Relaxed structures: LaAlGeO5

In LaAlGeO5, one O atom in 20 (3-fold site) was replaced by H, N or F. All runs used one cell of 32 atoms, in which the atoms and the lattice relaxed.

LaAlGeO5 (C2/c), relaxed in r2SCAN:
{"group": "C2/c", "cell": {"a": 6.677, "b": 8.913, "c": 6.893, "beta": 110.81}, "sites": [["Al", "4a", 0, 0, 0], ["Ge", "4e", 0, 0.3131, 0.25], ["La", "4e", 0, 0.3269, 0.75], ["O", "4e", 0, 0.0649, 0.75], ["O", "8f", 0.1052, 0.1992, 0.102], ["O", "8f", 0.1866, 0.4305, 0.4308]]}

LaAlGeO5 (C2/c), relaxed in r2SCAN+D3(BJ):
{"group": "C2/c", "cell": {"a": 6.647, "b": 8.893, "c": 6.867, "beta": 110.68}, "sites": [["Al", "4a", 0, 0, 0], ["Ge", "4e", 0, 0.313, 0.25], ["La", "4e", 0, 0.3275, 0.75], ["O", "4e", 0, 0.065, 0.75], ["O", "8f", 0.1058, 0.1989, 0.102], ["O", "8f", 0.1864, 0.4301, 0.4323]]}

H substituting for O (3-fold site) in LaAlGeO5 (C2/c), 1 in 20, relaxed in r2SCAN:
32
Lattice="-6.655 0 0.0179 0.821 -4.4779 6.4862 0.821 4.4779 6.4862" pbc="T T T"
Al -0.022 -0.012 0.068
O -0.632 -0.581 1.654
O -3.184 -0.599 2.775
Al -1.312 -0.011 3.241
O -6.002 0.613 3.735
O -0.83 -1.806 3.898
Ge -1.88 -2.822 4.871
La -5.207 -1.492 4.88
O -1.88 0.563 4.871
Ge -5.207 1.692 4.88
La -1.88 2.904 4.871
O -2.93 -1.806 5.844
O 0.4 2.731 5.821
O -0.985 -3.893 5.943
O -4.412 0.613 6.025
Al -2.447 -0.011 6.502
O -3.95 3.94 6.887
O -0.576 -0.599 6.968
O -5.402 -2.715 7.055
O -2.053 1.782 7.159
La -3.161 -2.927 8.132
Ge 0.248 -1.674 8.139
O -3.128 -0.581 8.089
La 0.222 1.551 8.097
Ge -3.186 2.804 8.089
O -0.886 -2.696 9.069
O -4.191 1.763 9.191
O 1.011 -0.537 9.341
Al -3.737 -0.012 9.675
O -1.954 0.585 10.286
O -3.339 -1.747 10.408
H -4.386 0.498 11.366

H substituting for O (3-fold site) in LaAlGeO5 (C2/c), 1 in 20, relaxed in PBEsol:
32
Lattice="-6.6359 0 0.03 0.8069 -4.4731 6.468 0.8069 4.4731 6.468" pbc="T T T"
Al -0.018 -0.012 0.066
O -0.63 -0.595 1.651
O -3.183 -0.572 2.794
Al -1.308 -0.007 3.238
O -5.992 0.586 3.724
O -0.821 -1.813 3.887
Ge -1.883 -2.829 4.862
La -5.201 -1.49 4.877
O -1.883 0.578 4.862
Ge -5.201 1.676 4.877
La -1.883 2.901 4.862
O -2.946 -1.813 5.837
O 0.38 2.716 5.814
O -0.996 -3.912 5.944
O -4.411 0.586 6.031
Al -2.459 -0.007 6.487
O -0.584 -0.572 6.931
O -3.946 3.957 6.862
O -5.386 -2.702 7.043
O -2.052 1.788 7.139
La -3.162 -2.922 8.117
Ge 0.229 -1.657 8.115
O -3.137 -0.595 8.073
La 0.203 1.551 8.075
Ge -3.189 2.816 8.078
O -0.908 -2.685 9.053
O -4.209 1.772 9.179
O 0.986 -0.516 9.331
Al -3.749 -0.012 9.658
O -1.964 0.561 10.249
O -3.34 -1.757 10.379
H -4.394 0.508 11.345

H substituting for O (3-fold site) in LaAlGeO5 (C2/c), 1 in 20, relaxed in r2SCAN+D3(BJ):
32
Lattice="-6.6188 0 0.0048 0.8293 -4.4685 6.4652 0.8293 4.4685 6.4652" pbc="T T T"
Al -0.018 -0.012 0.061
O -0.62 -0.581 1.645
O -1.696 1.775 2.569
O -3.168 -0.605 2.768
Al -1.299 -0.011 3.226
O -5.955 0.617 3.698
O -0.814 -1.798 3.882
Ge -1.86 -2.814 4.851
La -5.17 -1.485 4.853
O -1.86 0.564 4.851
Ge -5.17 1.688 4.853
La -1.86 2.905 4.851
O -2.907 -1.798 5.819
O 0.405 2.728 5.801
O -0.971 -3.879 5.93
O -4.384 0.617 6.008
Al -2.421 -0.011 6.476
O -3.902 3.931 6.836
O -0.552 -0.605 6.933
O -5.352 -2.713 7.014
O -2.024 1.775 7.132
La -3.127 -2.925 8.097
Ge 0.268 -1.672 8.113
O -3.1 -0.581 8.056
La 0.236 1.543 8.069
Ge -3.159 2.796 8.053
O -4.158 1.755 9.158
O 1.011 -0.537 9.331
Al -3.702 -0.012 9.641
O -1.92 0.589 10.237
O -3.296 -1.741 10.365
H -4.34 0.498 11.318

N substituting for O (3-fold site) in LaAlGeO5 (C2/c), 1 in 20, spin-polarized, relaxed in r2SCAN:
32
Lattice="-6.6846 0 0.0074 0.8349 -4.4739 6.4791 0.8349 4.4739 6.4791" pbc="T T T"
Al -0.028 -0.005 0.052
O -0.64 -0.584 1.645
O -3.17 -0.616 2.784
Al -1.259 0.002 3.251
O -6.043 0.634 3.714
O -0.811 -1.795 3.909
O -4.14 2.654 3.875
Ge -1.881 -2.807 4.862
La -5.223 -1.497 4.866
O -1.881 0.57 4.862
Ge -5.223 1.69 4.866
La -1.881 2.904 4.862
O -2.95 -1.795 5.815
O 0.379 2.654 5.849
O -1.078 -3.869 6.017
O -4.403 0.634 6.018
Al -2.502 0.002 6.473
O -0.591 -0.616 6.94
O -3.936 3.875 6.941
O -2.065 1.792 7.138
O -5.406 -2.68 7.184
La -3.132 -2.927 8.097
Ge 0.206 -1.664 8.111
O -3.121 -0.584 8.079
La 0.206 1.547 8.106
Ge -3.133 2.81 8.092
O -4.205 1.793 9.027
O -0.861 -2.682 9.066
O 1.01 -0.599 9.262
Al -3.733 -0.005 9.672
O -1.849 0.605 10.187
N -4.388 0.561 11.345

N substituting for O (3-fold site) in LaAlGeO5 (C2/c), 1 in 20, spin-polarized, relaxed in PBEsol:
32
Lattice="-6.66 0 0.0145 0.825 -4.4667 6.4654 0.825 4.4667 6.4654" pbc="T T T"
Al -0.028 -0.006 0.048
O -0.64 -0.596 1.64
O -3.166 -0.595 2.798
Al -1.26 0.001 3.244
O -6.017 0.614 3.694
O -0.802 -1.799 3.896
O -4.118 2.641 3.867
Ge -1.879 -2.812 4.855
La -5.209 -1.495 4.862
O -1.879 0.582 4.855
Ge -5.209 1.676 4.862
La -1.879 2.9 4.855
O -2.955 -1.799 5.813
O 0.36 2.641 5.842
O -1.083 -3.882 6.018
O -4.4 0.614 6.029
Al -2.498 0.001 6.465
O -0.591 -0.595 6.911
O -3.923 3.889 6.915
O -2.053 1.795 7.121
O -5.385 -2.667 7.167
La -3.134 -2.922 8.087
Ge 0.196 -1.65 8.095
O -3.117 -0.596 8.069
La 0.201 1.544 8.088
Ge -3.128 2.816 8.08
O -4.208 1.799 9.022
O -0.879 -2.671 9.053
O 0.991 -0.578 9.26
Al -3.73 -0.006 9.661
O -1.849 0.585 10.156
N -4.384 0.57 11.327

N substituting for O (3-fold site) in LaAlGeO5 (C2/c), 1 in 20, spin-polarized, relaxed in r2SCAN+D3(BJ):
32
Lattice="-6.6542 0 0.0011 0.8372 -4.4635 6.4606 0.8372 4.4635 6.4606" pbc="T T T"
Al -0.029 -0.005 0.051
O -0.635 -0.585 1.639
O -3.158 -0.617 2.782
Al -1.25 0.002 3.24
O -6.007 0.636 3.687
O -0.8 -1.789 3.897
O -4.114 2.651 3.86
Ge -1.867 -2.8 4.846
La -5.194 -1.489 4.846
O -1.867 0.57 4.846
Ge -5.194 1.688 4.846
La -1.867 2.902 4.846
O -2.935 -1.789 5.795
O 0.379 2.651 5.832
O -1.072 -3.857 6.007
O -4.382 0.636 6.005
Al -2.485 0.002 6.452
O -0.577 -0.617 6.909
O -3.907 3.862 6.906
O -2.045 1.785 7.114
O -5.371 -2.677 7.156
La -3.11 -2.926 8.07
Ge 0.213 -1.661 8.087
O -3.099 -0.585 8.052
La 0.213 1.538 8.083
Ge -3.111 2.802 8.065
O -0.853 -2.679 9.038
O -4.181 1.787 8.997
O 1.01 -0.601 9.246
Al -3.706 -0.005 9.641
O -1.826 0.607 10.145
N -4.357 0.562 11.307

F substituting for O (3-fold site) in LaAlGeO5 (C2/c), 1 in 20, relaxed in r2SCAN:
32
Lattice="-6.6816 0 0.0357 0.8067 -4.492 6.4882 0.8067 4.492 6.4882" pbc="T T T"
Al -0.053 -0.025 0.113
O -0.669 -0.602 1.682
O -3.203 -0.593 2.815
Al -1.32 -0.008 3.266
O -6.051 0.629 3.763
O -0.829 -1.806 3.93
Ge -1.901 -2.838 4.88
La -5.241 -1.422 4.897
O -1.901 0.581 4.88
Ge -5.241 1.727 4.897
La -1.901 2.911 4.88
O -2.972 -1.806 5.829
O 0.38 2.747 5.841
O -1.037 -3.915 5.993
O -4.432 0.629 6.032
Al -2.481 -0.008 6.493
O -0.598 -0.593 6.945
O -4.028 3.914 6.98
O -5.452 -2.732 7.106
O -2.096 1.791 7.171
La -3.172 -2.945 8.123
Ge 0.203 -1.681 8.113
O -3.132 -0.602 8.077
La 0.178 1.547 8.124
Ge -3.197 2.811 8.134
O -0.898 -2.701 9.076
O -4.224 1.76 9.177
O 1.034 -0.578 9.267
Al -3.748 -0.025 9.646
O -1.957 0.577 10.255
O -3.374 -1.745 10.406
F -4.435 0.507 11.386

F substituting for O (3-fold site) in LaAlGeO5 (C2/c), 1 in 20, relaxed in PBEsol:
32
Lattice="-6.6591 0 0.0481 0.7919 -4.4856 6.4778 0.7919 4.4856 6.4778" pbc="T T T"
Al -0.048 -0.026 0.116
O -0.667 -0.616 1.684
O -3.202 -0.568 2.833
Al -1.31 -0.004 3.268
O -6.038 0.597 3.76
O -0.818 -1.81 3.924
Ge -1.903 -2.843 4.876
La -5.233 -1.426 4.9
O -1.903 0.597 4.876
Ge -5.233 1.71 4.9
La -1.903 2.907 4.876
O -2.988 -1.81 5.829
O 0.358 2.731 5.843
O -1.056 -3.931 6.007
O -4.427 0.597 6.041
Al -2.496 -0.004 6.484
O -0.605 -0.568 6.92
O -4.02 3.933 6.965
O -5.433 -2.718 7.102
O -2.097 1.797 7.158
La -3.166 -2.939 8.114
Ge 0.187 -1.665 8.099
O -3.139 -0.616 8.069
La 0.152 1.547 8.117
Ge -3.201 2.82 8.131
O -0.918 -2.689 9.073
O -4.24 1.767 9.177
O 1.006 -0.552 9.266
Al -3.758 -0.026 9.637
O -1.958 0.555 10.224
O -3.373 -1.754 10.387
F -4.441 0.519 11.378

F substituting for O (3-fold site) in LaAlGeO5 (C2/c), 1 in 20, relaxed in r2SCAN+D3(BJ):
32
Lattice="-6.647 0 0.0234 0.8144 -4.4826 6.4679 0.8144 4.4826 6.4679" pbc="T T T"
Al -0.05 -0.024 0.108
O -0.66 -0.602 1.674
O -3.188 -0.598 2.809
Al -1.309 -0.009 3.251
O -6.005 0.633 3.726
O -0.814 -1.799 3.914
Ge -1.882 -2.83 4.86
La -5.205 -1.415 4.871
O -1.882 0.581 4.86
Ge -5.205 1.723 4.871
La -1.882 2.911 4.86
O -2.95 -1.799 5.805
O 0.384 2.744 5.821
O -1.025 -3.901 5.98
O -4.406 0.633 6.017
Al -2.455 -0.009 6.468
O -0.575 -0.598 6.91
O -3.985 3.904 6.932
O -5.405 -2.729 7.069
O -2.067 1.783 7.144
O -3.104 -0.602 8.045
La -3.142 -2.944 8.092
Ge 0.219 -1.679 8.088
La 0.193 1.539 8.096
Ge -3.168 2.803 8.099
O -0.882 -2.7 9.044
O -4.191 1.753 9.142
O 1.036 -0.579 9.255
Al -3.713 -0.024 9.611
O -1.925 0.582 10.207
O -3.333 -1.738 10.367
F -4.391 0.507 11.339
